Relaxed structures: CsBiF4

Hydrostatic pressure was applied to CsBiF4. The atoms and the lattice relaxed at each pressure.

CsBiF4 (R-3m), unstable to distortion according to a learned potential, relaxed in LDA (GPAW):
{"group": "R-3m", "cell": {"a": 4.117, "c": 22.667}, "sites": [["Bi", "3b", 0, 0, 0.5], ["Cs", "3a", 0, 0, 0], ["F", "6c", 0, 0, 0.1471], ["F", "6c", 0, 0, 0.4026]]}

CsBiF4 (R-3m), unstable to distortion according to a learned potential, relaxed in rev-vdW-DF2 (CP2K):
{"group": "R-3m", "cell": {"a": 4.276, "c": 23.243}, "sites": [["Bi", "3b", 0, 0, 0.5], ["Cs", "3a", 0, 0, 0], ["F", "6c", 0, 0, 0.1496], ["F", "6c", 0, 0, 0.4028]]}

CsBiF4 (R-3m), at 1.5 GPa, relaxed in r2SCAN (VASP):
{"group": "R-3m", "cell": {"a": 4.159, "c": 23.137}, "sites": [["Bi", "3b", 0, 0, 0.5], ["Cs", "3a", 0, 0, 0], ["F", "6c", 0, 0, 0.1467], ["F", "6c", 0, 0, 0.4036]]}

CsBiF4 (R-3m), at 1.5 GPa, relaxed in PBEsol (VASP):
{"group": "R-3m", "cell": {"a": 4.152, "c": 22.866}, "sites": [["Bi", "3b", 0, 0, 0.5], ["Cs", "3a", 0, 0, 0], ["F", "6c", 0, 0, 0.147], ["F", "6c", 0, 0, 0.4026]]}

CsBiF4 (R-3m), at 1.5 GPa, relaxed in LDA (GPAW):
{"group": "R-3m", "cell": {"a": 4.087, "c": 22.446}, "sites": [["Bi", "3b", 0, 0, 0.5], ["Cs", "3a", 0, 0, 0], ["F", "6c", 0, 0, 0.1458], ["F", "6c", 0, 0, 0.402]]}

CsBiF4 (R-3m), at 1.5 GPa, relaxed in rev-vdW-DF2 (CP2K):
{"group": "R-3m", "cell": {"a": 4.221, "c": 23.019}, "sites": [["Bi", "3b", 0, 0, 0.5], ["Cs", "3a", 0, 0, 0], ["F", "6c", 0, 0, 0.1465], ["F", "6c", 0, 0, 0.4023]]}

CsBiF4 (R-3m), at 3 GPa, relaxed in r2SCAN (VASP):
{"group": "R-3m", "cell": {"a": 4.128, "c": 22.917}, "sites": [["Bi", "3b", 0, 0, 0.5], ["Cs", "3a", 0, 0, 0], ["F", "6c", 0, 0, 0.1455], ["F", "6c", 0, 0, 0.403]]}

CsBiF4 (R-3m), at 3 GPa, relaxed in PBEsol (VASP):
{"group": "R-3m", "cell": {"a": 4.12, "c": 22.636}, "sites": [["Bi", "3b", 0, 0, 0.5], ["Cs", "3a", 0, 0, 0], ["F", "6c", 0, 0, 0.1457], ["F", "6c", 0, 0, 0.402]]}

CsBiF4 (R-3m), at 3 GPa, relaxed in LDA (GPAW):
{"group": "R-3m", "cell": {"a": 4.059, "c": 22.261}, "sites": [["Bi", "3b", 0, 0, 0.5], ["Cs", "3a", 0, 0, 0], ["F", "6c", 0, 0, 0.1446], ["F", "6c", 0, 0, 0.4015]]}

CsBiF4 (R-3m), at 6 GPa, relaxed in r2SCAN (VASP):
{"group": "R-3m", "cell": {"a": 4.073, "c": 22.564}, "sites": [["Bi", "3b", 0, 0, 0.5], ["Cs", "3a", 0, 0, 0], ["F", "6c", 0, 0, 0.1435], ["F", "6c", 0, 0, 0.4021]]}

CsBiF4 (R-3m), at 6 GPa, relaxed in PBEsol (VASP):
{"group": "R-3m", "cell": {"a": 4.065, "c": 22.274}, "sites": [["Bi", "3b", 0, 0, 0.5], ["Cs", "3a", 0, 0, 0], ["F", "6c", 0, 0, 0.1436], ["F", "6c", 0, 0, 0.401]]}

CsBiF4 (R-3m), at 6 GPa, relaxed in LDA (GPAW):
{"group": "R-3m", "cell": {"a": 4.01, "c": 21.959}, "sites": [["Bi", "3b", 0, 0, 0.5], ["Cs", "3a", 0, 0, 0], ["F", "6c", 0, 0, 0.1427], ["F", "6c", 0, 0, 0.4007]]}

CsBiF4 (R-3m), at 6 GPa, relaxed in rev-vdW-DF2 (CP2K):
{"group": "R-3m", "cell": {"a": 4.127, "c": 22.423}, "sites": [["Bi", "3b", 0, 0, 0.5], ["Cs", "3a", 0, 0, 0], ["F", "6c", 0, 0, 0.143], ["F", "6c", 0, 0, 0.4007]]}
